Zr2Rh4AlAs (R-3m)

Zr2Rh4AlAs was built from Zr2Rh4AlSb (R-3m; itself made from ScRh2Al by substitution) by replacing Sb by As.

How was it computed?
Our DFT code relaxed the cell in r2SCAN, with our DFT code's soft PAW datasets, plane waves to 500 eV, Gaussian smearing of 0.1 eV. A copy was also relaxed with PBEsol (VASP), the machine-learned potential PET-OMAD-S and rVV10 (our DFT code).

Computing times, on virtual CPUs of a shared Intel Xeon (Granite Rapids) server
Method | k-points | One run
r2SCAN (our DFT code) | 9×9×9 | 3.9 min on 1 CPU
r2SCAN (VASP) | 9×9×9 | not given
PBEsol (VASP) | 9×9×9 | not given
rVV10 (our DFT code) | 9×9×9 | 65 s on 1 CPU
TPSS (VASP) | 9×9×9 | not given
HSE06 (our DFT code) | 5×5×5 | 76 s on 6 CPUs
PET-OMAD-S | n/a | under 1 s on 1 CPU
One run is the wall time to compute the 8-atom cell from scratch, at fixed geometry with those k-points, plus any analysis of its bands, orbitals and charges, which differs between methods.

A machine-learned potential finds that this structure, once disturbed, distorts and gains at least 32 meV per atom.

Where are the atoms?
The crystal is trigonal (R-3m). Its primitive cell in extended XYZ format, in Å:
8
Lattice="2.2195 -3.8443 0 4.439 0 0 -2.2195 1.2814 7.4258" pbc="T T T"
Al 0 0 0
Zr 0 0 5.537
Zr 4.439 -2.563 1.889
Rh 2.22 -1.281 6.624
Rh 2.22 -1.281 0.801
Rh 0 0 2.535
Rh 4.439 -2.563 4.89
As 2.22 -1.281 3.713

What does the calculation predict?
Formation energy (eV/atom): r2SCAN gives −0.850, PBEsol gives −0.781, PET-OMAD-S gives −0.800, rVV10 gives −0.739
Volume per atom (Å³): r2SCAN gives 15.84, PBEsol gives 15.56, PET-OMAD-S gives 15.51, rVV10 gives 16.52

It has no band gap in r2SCAN.

What is known of its stability?
At 0 K, PET-OMAD-S finds it unstable, with imaginary vibration at the zone centre (down to 26i cm⁻¹).